Relaxed structures: Al3As2Sb

One point defect at a time was put into Al3As2Sb: As-on-Al antisite (next to 2 As and 2 Sb); Al-on-Sb antisite. The perfect cell has 30 atoms. Its lattice was held, and the atoms relaxed.

Al3As2Sb (Cm), relaxed in PBE (VASP):
{"group": "Cm", "cell": {"a": 7.219, "b": 12.509, "c": 4.172, "beta": 125.31}, "sites": [["Al", "2a", 0.0251, 0, 0.0251], ["Al", "4b", 0.4878, 0.1759, 0.9877], ["As", "4b", 0.2507, 0.1686, 0.2507], ["Sb", "2a", 0.2479, 0.5, 0.248]]}

A neutral As-on-Al antisite (next to 2 As and 2 Sb) in Al3As2Sb (Cm), 30-atom cell, relaxed in PBE (VASP):
30
Lattice="6.2586 -6.2543 2.9457 -6.2586 -6.2543 -2.9457 8.3449 0 -5.8914" pbc="T T T"
As 2.088 -6.254 -8.639
Al 4.185 -8.478 -5.957
Al 4.185 -4.03 -5.957
Sb 4.167 -6.254 -4.457
As 4.186 -10.402 -4.395
Sb -0.007 -6.254 -4.426
Sb 8.368 -6.254 -4.427
As 4.186 -2.106 -4.395
As 8.346 -10.229 -4.346
As 8.346 -2.279 -4.346
Al 2.073 -10.288 -3.044
Al 6.258 -10.296 -2.997
Al 2.073 -2.221 -3.044
Al 6.258 -2.212 -2.997
Al -2.106 -6.254 -2.802
Al 2.094 -6.254 -2.804
Al 6.256 -6.254 -2.82
Al 10.444 -6.254 -2.77
As -2.09 -8.359 -1.475
As 2.09 -8.361 -1.476
As 6.244 -8.35 -1.471
As -2.09 -4.15 -1.475
As 6.244 -4.159 -1.471
As 2.09 -4.148 -1.476
Al 4.174 -8.47 -0.084
Al 0.002 -8.409 -0.089
Al 0.002 -4.099 -0.089
Al 4.174 -4.038 -0.084
Sb 4.135 -6.254 1.415
Sb 8.368 -6.254 1.392

A neutral Al-on-Sb antisite in Al3As2Sb (Cm), 30-atom cell, relaxed in PBE (VASP):
30
Lattice="6.2586 -6.2543 2.9457 -6.2586 -6.2543 -2.9457 8.3449 0 -5.8914" pbc="T T T"
Al 1.727 -6.254 -8.536
Al 4.188 -8.455 -5.963
Al 4.188 -4.054 -5.963
As 4.185 -10.384 -4.374
As 8.33 -10.367 -4.396
Sb -0.072 -6.254 -4.424
Sb 4.23 -6.254 -4.431
Sb 8.652 -6.254 -4.42
As 4.185 -2.125 -4.374
As 8.33 -2.142 -4.396
Al 2.04 -10.337 -3.031
Al 6.266 -10.282 -2.99
Al 2.04 -2.172 -3.031
Al 6.266 -2.226 -2.99
Al -2.227 -6.254 -2.794
Al 2.083 -6.254 -2.802
Al 6.397 -6.254 -2.83
Al 10.787 -6.254 -2.637
As 2.094 -8.393 -1.514
As -2.087 -8.344 -1.478
As 6.257 -8.344 -1.495
As -2.087 -4.165 -1.478
As 6.257 -4.164 -1.495
As 2.094 -4.115 -1.514
Al 0.029 -8.44 -0.099
Al 4.165 -8.444 -0.063
Al 0.029 -4.069 -0.099
Al 4.165 -4.064 -0.063
Al 4.168 -6.254 1.181
Sb 8.061 -6.254 1.493
